Trigonal V2AlC from first principles

V2AlC was modelled from Ti2AlC (R-3m) by replacing Ti by V.

r2SCAN: meta-GGA DFT, gave the structure
HSE06: hybrid DFT, relaxed for itself

Computing times, on virtual CPUs of a shared AMD EPYC server
Method | k-points | One run
r2SCAN | 15×15×15 | 40 s on 1 CPU
r2SCAN+SOC | 15×15×15 | 59 s on 2 CPUs
HSE06 | 12×12×12 | 31 s on 6 CPUs
PBEsol+DMFT (w2dynamics) | 16×16×16 | not given
One run is the wall time to compute the 4-atom cell from scratch, at fixed geometry with those k-points, plus any analysis of its bands, orbitals and charges, which differs between methods. DMFT's k-points and times are for primitive cells, which can have fewer atoms, and one run covers its bands and all the iterations of its loop.

The formation energy's elemental references include diamond-cubic C. The plasma energy is the unscreened one, from the bands' slopes on the Fermi surface, which was sampled on a fine grid of its own, and not on the k-mesh. It is not the plasmon's energy, which is shifted by transitions between bands. Among metals that have been measured, Drude fits to optical data mostly come within 10% of such values for simple and noble metals. They are up to about 40% lower for transition metals and their compounds, and lower still for strongly correlated ones. The mean over directions is a root mean square. The resistivity is only the part that phonons cause in a perfect, ordered crystal, by the Boltzmann equation with harmonic phonons and no thermal expansion. In tests, half of 74 compounds measured 1.1 to 2 times r2SCAN's value, or 1.2 to 2.1 times PBEsol's, in part from their defects. A quarter measured more, carbides often several times as much, and a few about a third less than was computed. With a mean free path under about 3 nm a real metal's resistivity begins to saturate. That is left out, and may be why PBEsol puts titanium's and vanadium's about 25% high. Vanadium's is 60% high in r2SCAN, which makes its coupling too strong. The mean over directions is the inverse of the mean conductivity, and is near a polycrystal's value. HSE06 tends to make a metal's bands too wide and its moments too large, so a GGA is often nearer to measurement.

The crystal is trigonal (R-3m). Its primitive cell in extended XYZ format, in Å:
4
Lattice="-2.8937 0 0 1.4469 -2.506 0 1.4469 0.8353 6.6606" pbc="T T T"
C 1.447 -0.835 3.33
Al 0 0 0
V 0 0 4.434
V 0 -1.671 2.227

At 0 K, r2SCAN finds no imaginary vibration in a supercell of 500 atoms.

Property | r2SCAN | HSE06
Formation energy (eV/atom) | −0.522 | −0.538
Volume per atom (Å³) | 12.08 | 11.86
Resistivity from phonons at 300 K (mean over directions), in μΩ cm | 45.8 | n/a
Drude plasma energy (mean over directions), in eV | 3.95 | n/a

It has no band gap in r2SCAN, and the states at the Fermi level are mainly V d. It has none in HSE06 either. PBEsol in a DFT program disagrees on the resistivity from phonons at 300 K (mean over directions), giving 32.2 μΩ cm. Dynamical mean-field theory (PBEsol+DMFT in w2dynamics; U = 4.9 eV and J = 0.64 eV on V d) describes the paramagnet at 600 K. Such results depend on U and J. The paramagnet is a Fermi liquid. It has a mass enhancement of 1.2 and no large unscreened d moment.

A sample of this composition has been made, with a cell that fits P63/mmc (Etzkorn et al., 2007).